Relaxed structures: Zr2Ni4InGa

Films of Zr2Ni4InGa with (10-10) faces were cut to different thicknesses. Each has the bulk's composition, and bare surfaces. The in-plane lattice was held at the bulk's, and all atoms relaxed.

The (10-10) surface of Zr2Ni4InGa (P-3m1), 3.6 Å film, relaxed in r2SCAN:
8
Lattice="4.1736 0 0 0 8.0403 0 0 0 15.402" pbc="T T F"
Ni 0 4.756 6.624
Ni 0 7.115 6.552
Zr 0 2.06 6.754
In 2.087 0 7.701
Ga 2.087 4.02 7.701
Zr 0 5.98 8.648
Ni 0 3.285 8.778
Ni 0 0.925 8.85

The (10-10) surface of Zr2Ni4InGa (P-3m1), 3.6 Å film, relaxed in PBEsol:
8
Lattice="4.1603 0 0 0 7.9509 0 0 0 15.402" pbc="T T F"
Ni 0 7.057 6.536
Ni 0 4.697 6.611
Zr 0 2.029 6.767
In 2.08 0 7.701
Ga 2.08 3.975 7.701
Zr 0 5.922 8.635
Ni 0 3.254 8.791
Ni 0 0.894 8.866

The (10-10) surface of Zr2Ni4InGa (P-3m1), 7.2 Å film, relaxed in r2SCAN:
16
Lattice="4.1736 0 0 0 8.0403 0 0 0 19.0049" pbc="T T F"
Ni 0 6.97 6.579
Ni 0 4.671 6.749
Zr 0 2.068 6.901
In 2.087 8.01 7.42
Ga 2.087 4.022 7.633
Ni 0 0.687 8.976
Ni 0 3.363 8.979
Zr 0 6.038 8.977
Zr 2.087 2.002 10.028
Ni 2.087 4.677 10.026
Ni 2.087 7.353 10.029
Ga 0 4.018 11.371
In 0 0.03 11.584
Zr 2.087 5.972 12.103
Ni 2.087 3.37 12.256
Ni 2.087 1.07 12.426

The (10-10) surface of Zr2Ni4InGa (P-3m1), 7.2 Å film, relaxed in PBEsol:
16
Lattice="4.1603 0 0 0 7.9509 0 0 0 19.0049" pbc="T T F"
Ni 0 6.929 6.581
Ni 0 4.626 6.75
Zr 0 2.039 6.902
In 2.08 7.923 7.447
Ga 2.08 3.973 7.639
Ni 0 0.684 8.979
Ni 0 3.32 8.983
Zr 0 5.969 8.968
Zr 2.08 1.982 10.037
Ni 2.08 4.631 10.022
Ni 2.08 7.266 10.026
Ga 0 3.978 11.366
In 0 0.028 11.558
Zr 2.08 5.912 12.103
Ni 2.08 3.325 12.255
Ni 2.08 1.022 12.424
